Crystal record: Fe5WSi4 (P4/mmm)

The starting structure is a calculated one from the Alexandria database (agm006112498).

How was it computed?
PBEsol: plane-wave DFT (our DFT code), gave the structure
HSE06: hybrid DFT (our DFT code), at the PBEsol geometry
MACE-MPA-0: machine-learned potential, relaxed for itself
r2SCAN: meta-GGA DFT (VASP), at the PBEsol geometry

Computing times, on virtual CPUs of a shared AMD EPYC server
Method | k-points | One run
PBEsol (our DFT code) | 11×11×2 | 31 s on 1 CPU
r2SCAN (VASP) | 11×11×2 | not given
MS-B86bl (VASP) | 11×11×2 | not given
HSEsol (our DFT code) | 10×10×2 | 49 s on 4 CPUs
HSE06 (our DFT code) | 10×10×2 | 51 s on 4 CPUs
MACE-MPA-0 | n/a | under 1 s on 1 CPU
One run is the wall time to compute the 10-atom cell from scratch, at fixed geometry with those k-points, plus any analysis of its bands, orbitals and charges, which differs between methods.

The properties listed below are for a state with no moment on Fe. HSE06 tends to make a metal's bands too wide and its moments too large, so a GGA is often nearer to measurement. The density of states is a broadened average over interpolated bands, and can be 20% or more from the value at the Fermi level itself.

Where are the atoms?
The crystal is tetragonal (P4/mmm). Its primitive cell in extended XYZ format, in Å:
10
Lattice="2.7171 0 0 0 2.7171 0 0 0 14.4568" pbc="T T T"
Si 0 0 3.084
Si 0 0 11.373
Si 0 0 5.85
Si 0 0 8.606
Fe 1.359 1.359 7.228
Fe 1.359 1.359 1.791
Fe 1.359 1.359 12.666
Fe 1.359 1.359 4.512
Fe 1.359 1.359 9.945
W 0 0 0

What does the calculation predict?
Formation energy (eV/atom): PBEsol gives −0.531, MACE-MPA-0 gives −0.401
Volume per atom (Å³): PBEsol gives 10.67, MACE-MPA-0 gives 10.68
Bulk modulus (GPa): PBEsol gives 275, MACE-MPA-0 gives 263
Density of states at E_F (states/eV per atom): PBEsol gives 0.32, HSE06 gives 0.20, r2SCAN gives 0.25
Shear modulus (GPa): PBEsol gives 148, MACE-MPA-0 gives 130
Debye temperature from elasticity (K): PBEsol gives 612, MACE-MPA-0 gives 574
Highest phonon at Γ (cm⁻¹): PBEsol gives 490, MACE-MPA-0 gives 361

It has no band gap in PBEsol, and the states at the Fermi level are mainly Fe d. It has none in HSEsol or HSE06 either.

What is known of its stability?
At 0 K, PBEsol finds no imaginary vibration at the zone centre.